Relaxed structures: Sr3Zn3Al

One point defect at a time was put into Sr3Zn3Al: Zn vacancy (next to 2 Zn); Zn-on-Sr antisite (7-fold site). The perfect cell has 28 atoms. Its lattice was held, and the atoms relaxed.

Sr3Zn3Al (P-1), relaxed in r2SCAN+D4:
{"group": "P-1", "cell": {"a": 4.662, "b": 6.184, "c": 14.852, "alpha": 85.78, "beta": 80.97, "gamma": 67.86}, "sites": [["Al", "2i", 0.2543, 0.094, 0.401], ["Sr", "2i", 0.0357, 0.315, 0.6111], ["Sr", "2i", 0.1055, 0.713, 0.0789], ["Sr", "2i", 0.2591, 0.711, 0.7648], ["Zn", "2i", 0.3609, 0.7372, 0.5392], ["Zn", "2i", 0.4113, 0.1059, 0.0793], ["Zn", "2i", 0.4361, 0.8977, 0.238]]}

A neutral Zn vacancy (next to 2 Zn) in Sr3Zn3Al (P-1), 28-atom cell, relaxed in r2SCAN+D4:
27
Lattice="-5.7281 -2.3308 0.0022 -5.7281 6.9923 0.0022 -0.2367 2.3307 -14.6663" pbc="T T T"
Zn -5.353 2.31 -13.543
Sr -1.901 2.304 -13.517
Sr -7.536 4.68 -13.48
Zn -5.2 6.994 -13.329
Zn -6.525 2.333 -11.183
Sr -4.246 4.628 -11.208
Sr -10.001 7.033 -11.211
Zn -6.536 7.006 -11.145
Sr -1.973 2.328 -8.954
Sr -7.71 4.673 -8.99
Al -5.363 2.346 -8.778
Al -5.342 6.992 -8.79
Zn -4.396 0.008 -7.908
Zn -4.347 4.665 -7.887
Zn -7.361 2.333 -6.765
Zn -7.351 6.996 -6.754
Al -6.373 0.003 -5.87
Al -6.353 4.659 -5.926
Sr -4.005 2.312 -5.692
Sr -9.737 4.685 -5.709
Zn -5.019 4.681 -3.63
Zn -5.21 -0.038 -3.464
Sr -1.731 -0.043 -3.435
Sr -7.347 2.372 -3.449
Zn -6.344 0.004 -1.169
Sr -4.095 2.445 -1.161
Sr -9.994 4.499 -1.156

A neutral Zn-on-Sr antisite (7-fold site) in Sr3Zn3Al (P-1), 28-atom cell, relaxed in r2SCAN:
28
Lattice="-5.7511 -2.3389 0.0026 -5.751 7.0164 0.0027 -0.2366 2.3386 -14.7107" pbc="T T T"
Sr -1.871 2.129 -13.822
Sr -7.74 4.735 -13.684
Zn -5.446 2.293 -13.639
Zn -5.272 6.899 -13.506
Zn -6.605 2.279 -11.308
Sr -4.317 4.573 -11.29
Sr -10.095 7.001 -11.292
Zn -6.589 6.967 -11.29
Sr -1.995 2.265 -8.961
Sr -7.728 4.625 -8.976
Al -5.372 6.959 -8.865
Al -5.403 2.273 -8.838
Zn -4.463 -0.062 -7.957
Zn -4.436 4.615 -7.907
Zn -7.391 2.267 -6.721
Zn -7.387 6.955 -6.68
Al -6.462 -0.068 -5.802
Al -6.432 4.61 -5.801
Sr -4.08 2.234 -5.678
Sr -9.843 4.651 -5.712
Zn -5.138 4.475 -3.507
Zn -5.32 -0.048 -3.424
Sr -7.586 2.382 -3.318
Sr -7.437 6.778 -3.211
Zn -4.436 -1.35 -1.162
Zn -6.566 0.041 -1.174
Sr -4.153 2.259 -1.166
Zn -4.779 5.49 -1.184

A neutral Zn-on-Sr antisite (7-fold site) in Sr3Zn3Al (P-1), 28-atom cell, relaxed in PBEsol:
28
Lattice="-5.6879 -2.3116 0.012 -5.6893 6.9384 0.0099 -0.2115 2.3158 -14.4483" pbc="T T T"
Sr -1.844 2.096 -13.572
Zn -5.355 2.261 -13.385
Sr -7.64 4.69 -13.424
Zn -5.193 6.824 -13.247
Zn -6.557 2.26 -11.089
Sr -4.273 4.517 -11.084
Sr -9.991 6.93 -11.07
Zn -6.531 6.889 -11.057
Sr -7.663 4.577 -8.851
Sr -1.982 2.243 -8.841
Al -5.361 2.257 -8.589
Al -5.326 6.881 -8.631
Zn -4.324 -0.06 -7.772
Zn -4.299 4.567 -7.728
Zn -7.388 2.246 -6.608
Zn -7.359 6.876 -6.587
Al -6.349 -0.055 -5.769
Al -6.331 4.546 -5.775
Sr -3.99 2.207 -5.527
Sr -9.713 4.6 -5.542
Zn -5.059 4.425 -3.457
Zn -5.223 -0.045 -3.377
Sr -7.486 2.373 -3.232
Sr -7.338 6.707 -3.153
Zn -4.331 -1.317 -1.165
Zn -4.724 5.443 -1.157
Zn -6.509 0.028 -1.149
Sr -4.102 2.229 -1.131

A neutral Zn-on-Sr antisite (7-fold site) in Sr3Zn3Al (P-1), 28-atom cell, relaxed in r2SCAN+D4:
28
Lattice="-5.7281 -2.3308 0.0022 -5.7281 6.9923 0.0022 -0.2367 2.3307 -14.6663" pbc="T T T"
Sr -1.868 2.118 -13.782
Zn -5.422 2.284 -13.598
Sr -7.711 4.723 -13.647
Zn -5.25 6.874 -13.464
Zn -6.584 2.271 -11.274
Sr -4.298 4.557 -11.256
Zn -6.567 6.943 -11.253
Sr -10.055 6.978 -11.257
Sr -7.703 4.61 -8.957
Sr -1.991 2.258 -8.941
Al -5.385 2.267 -8.799
Al -5.354 6.934 -8.828
Zn -4.433 -0.062 -7.926
Zn -4.406 4.6 -7.877
Zn -7.378 2.259 -6.704
Zn -7.37 6.93 -6.667
Al -6.435 -0.067 -5.794
Al -6.408 4.593 -5.795
Sr -4.059 2.226 -5.654
Sr -9.803 4.634 -5.685
Zn -5.117 4.462 -3.5
Zn -5.295 -0.047 -3.418
Sr -7.557 2.38 -3.304
Sr -7.411 6.756 -3.202
Zn -4.405 -1.347 -1.166
Zn -6.539 0.036 -1.173
Sr -4.133 2.25 -1.164
Zn -4.761 5.469 -1.183
